Computed properties of TaNb3Ir8 (P1)

TaNb3Ir8 was derived from TaIr2 (C2/m) by replacing 75% of the Ta by Nb in an ordered pattern.

Method
Structure relaxed by r2SCAN in the program VASP. Relaxed separately: PBEsol (VASP) and the machine-learned potential PET-OMat-S.

Computing times, on virtual CPUs of a shared Intel Xeon server
Method | k-points | One run
r2SCAN (VASP) | 7×6×5 | not given
PBEsol (VASP) | 7×6×5 | not given
OFR2 (VASP) | 7×6×5 | not given
PET-OMat-S | n/a | under 1 s on 1 CPU
PBEsol+DMFT (w2dynamics) | 8×6×6 | 27 min on 16 CPUs
One run is the wall time to compute the 12-atom cell from scratch, at fixed geometry with those k-points, plus any analysis of its bands, orbitals and charges, which differs between methods. DMFT's k-points and times are for primitive cells, which can have fewer atoms, and one run covers its bands and all the iterations of its loop.

The density of states is a broadened average over interpolated bands, and can be 20% or more from the value at the Fermi level itself.

Structure
The crystal is triclinic (P1). Its primitive cell in extended XYZ format, in Å:
12
Lattice="-4.3885 -1.9817 0.004 -2.8633 1.9802 -5.3039 1.5241 -3.9622 -5.3084" pbc="T T T"
Nb -4.479 -0.002 -4.287
Nb -0.091 -1.981 -4.29
Nb -5.637 -1.982 -6.316
Ta -1.251 -3.963 -6.321
Ir -2.865 -5.943 -5.304
Ir -2.86 -1.982 -5.304
Ir -2.104 -1.978 -7.959
Ir -3.627 -1.986 -2.653
Ir -3.885 -3.964 -7.001
Ir -3.879 0.001 -6.997
Ir -1.846 0 -3.607
Ir -1.844 -3.963 -3.61

Properties
Property | r2SCAN | PBEsol | PET-OMat-S
Formation energy (eV/atom) | −0.611 | −0.548 | −0.542
Volume per atom (Å³) | 15.38 | 15.10 | 15.62
Bulk modulus (GPa) | n/a | n/a | 276
Density of states within 0.4 eV of E_F (states/eV per atom) | 0.63 | 0.70 | n/a

It has no band gap in r2SCAN, and the states at the Fermi level are mainly Ir d. Dynamical mean-field theory (PBEsol+DMFT in w2dynamics; U = 3 eV and J = 0.48 eV on Nb d) describes the paramagnet at 600 K. Such results depend on U and J. The paramagnet is a Fermi liquid. It has a mass enhancement of 1.0 and no large unscreened d moment.

Stability
At 0 K, PET-OMat-S finds no imaginary vibration in a supercell of 24 atoms.